Monoclinic CsKGe2Br6 from first principles

This crystal was built from CsRbGe2I6 (Pm; itself made from RbGeCl3 by substitution) by replacing I by Br, then replacing Rb by K.

Method
r2SCAN: meta-GGA DFT (VASP), gave the structure
PBE0@PBE: hybrid DFT (GPAW), at the r2SCAN geometry
PBEsol: plane-wave DFT (GPAW), relaxed for itself

Computing times, on virtual CPUs of a shared Intel Xeon server
Method | k-points | One run
r2SCAN (VASP) | 4×3×3 | not given
r2SCAN (GPAW) | 4×3×3 | 3.6 min on 4 CPUs
PBEsol (GPAW) | 4×3×3 | 1.8 min on 2 CPUs
r2SCAN+D3(BJ) (VASP) | 4×3×3 | not given
PBE0@PBE (GPAW) | 2×2×2 | 92 s on 2 CPUs
One run is the wall time to compute the 10-atom cell from scratch, at fixed geometry with those k-points, plus any analysis of its bands, orbitals and charges, which differs between methods.

The PBE0@PBE k-mesh misses a band edge, which was reached by a step of 0.08 eV along the r2SCAN bands. The formation energy's elemental references include the Br2 molecule.

Properties
Band gap (eV): r2SCAN gives 3.46, PBE0@PBE gives 4.70, PBEsol gives 2.87
Formation energy (eV/atom): r2SCAN gives −1.310, PBEsol gives −1.206
Volume per atom (Å³): r2SCAN gives 36.51, PBEsol gives 34.53
Harmonic-mean electron mass (m_e): r2SCAN gives 0.593, PBEsol gives 0.534

In r2SCAN the gap is indirect; the valence edge is mainly Br p; the conduction edge is mainly Ge p and Br p.

Stability
At 0 K, the machine-learned potential PET-OMAD-S finds almost no stiffness against one strain.

Structure
The crystal is monoclinic (Pm). Its primitive cell in POSCAR format:
CsKGe2Br6
1.0
-6.1986 0 0.0326
0 7.5053 0
2.3173 0 -7.861
Ge K Br Cs
2 1 6 1
Direct
0.9506 0 0.8882
0.0635 0.5 0.1162
0.3201 0.5 0.7029
0.3312 0 0.8462
0.66 0.5 0.1168
0.1883 0.2575 0.3301
0.8113 0.7459 0.69
0.1883 0.7425 0.3301
0.8113 0.2541 0.69
0.6755 0 0.2896

Ge has 3 Br at 2.48 to 2.50 Å.